Relaxed structures: WO3

In WO3, one W atom in 6 was replaced by Sc, Cu or Te. All runs used one cell of 24 atoms, in which the atoms and the lattice relaxed.

Sc substituting for W in WO3 (P6/mmm), 1 in 6, spin-polarized, relaxed in r2SCAN:
{"group": "Cmmm", "cell": {"a": 7.451, "b": 13.02, "c": 7.701}, "sites": [["O", "4i", 0, 0.2207, 0], ["O", "4j", 0, 0.2163, 0.5], ["O", "4l", 0, 0.5, 0.2629], ["O", "8m", 0.25, 0.25, 0.2524], ["O", "8p", 0.1964, 0.3883, 0], ["O", "8q", 0.1785, 0.3907, 0.5], ["Sc", "2b", 0, 0.5, 0], ["W", "2c", 0, 0.5, 0.5], ["W", "4e", 0.25, 0.25, 0], ["W", "4f", 0.25, 0.25, 0.5]]}

Sc substituting for W in WO3 (P6/mmm), 1 in 6, spin-polarized, relaxed in PBEsol (doubtful):
{"group": "Cmmm", "cell": {"a": 7.453, "b": 13.012, "c": 7.697}, "sites": [["O", "4i", 0, 0.2201, 0], ["O", "4j", 0, 0.2163, 0.5], ["O", "4l", 0, 0.5, 0.2622], ["O", "8m", 0.25, 0.25, 0.2526], ["O", "8p", 0.1947, 0.3883, 0], ["O", "8q", 0.1776, 0.3907, 0.5], ["Sc", "2b", 0, 0.5, 0], ["W", "2c", 0, 0.5, 0.5], ["W", "4e", 0.25, 0.25, 0], ["W", "4f", 0.25, 0.25, 0.5]]}

Cu substituting for W in WO3 (P6/mmm), 1 in 6, relaxed in r2SCAN:
{"group": "Cmmm", "cell": {"a": 7.365, "b": 12.657, "c": 7.598}, "sites": [["Cu", "2b", 0, 0.5, 0], ["O", "4i", 0, 0.2089, 0], ["O", "4j", 0, 0.2138, 0.5], ["O", "4l", 0, 0.5, 0.2563], ["O", "8m", 0.25, 0.25, 0.2513], ["O", "8p", 0.1779, 0.3921, 0], ["O", "8q", 0.1823, 0.3931, 0.5], ["W", "2c", 0, 0.5, 0.5], ["W", "4e", 0.25, 0.25, 0], ["W", "4f", 0.25, 0.25, 0.5]]}

Cu substituting for W in WO3 (P6/mmm), 1 in 6, relaxed in PBEsol:
{"group": "Cmmm", "cell": {"a": 7.373, "b": 12.677, "c": 7.602}, "sites": [["Cu", "2b", 0, 0.5, 0], ["O", "4i", 0, 0.209, 0], ["O", "4j", 0, 0.2141, 0.5], ["O", "4l", 0, 0.5, 0.2563], ["O", "8m", 0.25, 0.25, 0.2513], ["O", "8p", 0.1773, 0.3917, 0], ["O", "8q", 0.1817, 0.3929, 0.5], ["W", "2c", 0, 0.5, 0.5], ["W", "4e", 0.25, 0.25, 0], ["W", "4f", 0.25, 0.25, 0.5]]}

Cu substituting for W in WO3 (P6/mmm), 1 in 6, relaxed in HSE06:
{"group": "Cmmm", "cell": {"a": 7.343, "b": 12.617, "c": 7.535}, "sites": [["Cu", "2b", 0, 0.5, 0], ["O", "4i", 0, 0.2097, 0], ["O", "4j", 0, 0.2138, 0.5], ["O", "4l", 0, 0.5, 0.2523], ["O", "8m", 0.25, 0.25, 0.2517], ["O", "8p", 0.1811, 0.3924, 0], ["O", "8q", 0.1815, 0.3931, 0.5], ["W", "2c", 0, 0.5, 0.5], ["W", "4e", 0.25, 0.25, 0], ["W", "4f", 0.25, 0.25, 0.5]]}

Te substituting for W in WO3 (P6/mmm), 1 in 6, relaxed in r2SCAN:
{"group": "Cmmm", "cell": {"a": 7.374, "b": 12.718, "c": 7.584}, "sites": [["O", "4i", 0, 0.2143, 0], ["O", "4j", 0, 0.2139, 0.5], ["O", "4l", 0, 0.5, 0.251], ["O", "8m", 0.25, 0.25, 0.2496], ["O", "8p", 0.1846, 0.3952, 0], ["O", "8q", 0.1794, 0.393, 0.5], ["Te", "2b", 0, 0.5, 0], ["W", "2c", 0, 0.5, 0.5], ["W", "4e", 0.25, 0.25, 0], ["W", "4f", 0.25, 0.25, 0.5]]}

Te substituting for W in WO3 (P6/mmm), 1 in 6, relaxed in PBEsol:
{"group": "Cmmm", "cell": {"a": 7.384, "b": 12.74, "c": 7.595}, "sites": [["O", "4i", 0, 0.2151, 0], ["O", "4j", 0, 0.2142, 0.5], ["O", "4l", 0, 0.5, 0.2518], ["O", "8m", 0.25, 0.25, 0.2496], ["O", "8p", 0.1861, 0.3952, 0], ["O", "8q", 0.1788, 0.3928, 0.5], ["Te", "2b", 0, 0.5, 0], ["W", "2c", 0, 0.5, 0.5], ["W", "4e", 0.25, 0.25, 0], ["W", "4f", 0.25, 0.25, 0.5]]}

Te substituting for W in WO3 (P6/mmm), 1 in 6, relaxed in HSE06:
{"group": "Cmmm", "cell": {"a": 7.347, "b": 12.673, "c": 7.555}, "sites": [["O", "4i", 0, 0.2143, 0], ["O", "4j", 0, 0.214, 0.5], ["O", "4l", 0, 0.5, 0.2511], ["O", "8m", 0.25, 0.25, 0.2496], ["O", "8p", 0.184, 0.395, 0], ["O", "8q", 0.1793, 0.393, 0.5], ["Te", "2b", 0, 0.5, 0], ["W", "2c", 0, 0.5, 0.5], ["W", "4e", 0.25, 0.25, 0], ["W", "4f", 0.25, 0.25, 0.5]]}
